Relaxed structures: GaS

Biaxial strain was applied to GaS in the (0001) plane. Positive strain is tensile. The atoms and the rest of the lattice relaxed, so that the only stress is the imposed one.

GaS (P63/mmc), -1% biaxial strain in the (0001) plane, relaxed in PBE+D3(BJ) (GPAW):
{"group": "P6_3/mmc", "cell": {"a": 3.57, "c": 15.538}, "sites": [["Ga", "4f", "1/3", "2/3", 0.171], ["S", "4f", "1/3", "2/3", 0.599]]}

GaS (P63/mmc), +1% biaxial strain in the (0001) plane, relaxed in PBE+D3(BJ) (GPAW):
{"group": "P6_3/mmc", "cell": {"a": 3.642, "c": 15.371}, "sites": [["Ga", "4f", "1/3", "2/3", 0.1701], ["S", "4f", "1/3", "2/3", 0.5997]]}

GaS (P63/mmc), +2% biaxial strain in the (0001) plane, relaxed in PBE+D3(BJ) (GPAW):
{"group": "P6_3/mmc", "cell": {"a": 3.678, "c": 15.283}, "sites": [["Ga", "4f", "1/3", "2/3", 0.1696], ["S", "4f", "1/3", "2/3", 0.6]]}

GaS (P63/mmc), +2% biaxial strain in the (0001) plane, other dimensions held, relaxed in PBE+D3(BJ) (GPAW):
{"group": "P6_3/mmc", "cell": {"a": 3.678, "c": 15.456}, "sites": [["Ga", "4f", "1/3", "2/3", 0.1704], ["S", "4f", "1/3", "2/3", 0.6014]]}
